Crystal record: Na2Rb2TeSe (Imma)

This crystal was built from CsRbTe (P4/nmm) by replacing 50% of the Te by Se in an ordered pattern, then rearranging the Se and Te atoms into a pattern of space group Imm2, then replacing Cs by Na.

How was it computed?
PBEsol: plane-wave DFT (GPAW), gave the structure
HSE06: hybrid DFT (VASP), at the PBEsol geometry
MACE-MPA-0: machine-learned potential, relaxed for itself

Computing times, on virtual CPUs of a shared AMD EPYC server
Method | k-points | One run
PBEsol (GPAW) | 4×4×4 | 4.3 min on 6 CPUs
r2SCAN (VASP) | 4×4×4 | not given
r2SCANh (VASP) | 2×2×2 | not given
HSE06 (VASP) | 2×2×2 | not given
MACE-MPA-0 | n/a | under 1 s on 1 CPU
One run is the wall time to compute the 12-atom cell from scratch, at fixed geometry with those k-points, plus any analysis of its bands, orbitals and charges, which differs between methods. Semilocal runs correct the energies, forces and stresses of r2SCANh (VASP) and HSE06 (VASP) for a coarse k-mesh, and a single run's time leaves them out.

Spin-orbit coupling is left out of the properties listed below, though the crystal holds Te. The HSE06 k-mesh is coarse, which can put its gap about 0.05 eV off.

What does the calculation predict?
Band gap (eV): PBEsol gives 1.77, HSE06 gives 2.66
Formation energy (eV/atom): PBEsol gives −0.954, MACE-MPA-0 gives −0.984
Volume per atom (Å³): PBEsol gives 36.44, MACE-MPA-0 gives 38.61
Bulk modulus (GPa): MACE-MPA-0 gives 14
Harmonic-mean electron mass (m_e): PBEsol gives 0.260

In PBEsol the gap is indirect; the valence edge is mainly Te p; the conduction edge is mainly Rb s, Te s and Na s.

What is known of its stability?
At 0 K, MACE-MPA-0 finds no imaginary vibration at the zone centre.

Where are the atoms?
The crystal is orthorhombic (Imma). Its primitive cell in POSCAR format:
Na2Rb2TeSe
1.0
-5.3735 0.0103 7.5714
5.3735 -0.0103 7.5714
-0.0103 5.3734 -7.5714
Rb Se Te Na
4 2 2 4
Direct
0.25 0.2616 0.0116
0.75 0.7384 0.9884
0.25 0.7384 0.4884
0.75 0.2616 0.5116
0.8549 0.3549 0
0.6451 0.6451 0.5
0.353 0.853 0
0.147 0.147 0.5
0.9821 0 0.9821
0.5179 0.5 0.0179
0.9821 0.5 0.4821
0.5179 0 0.5179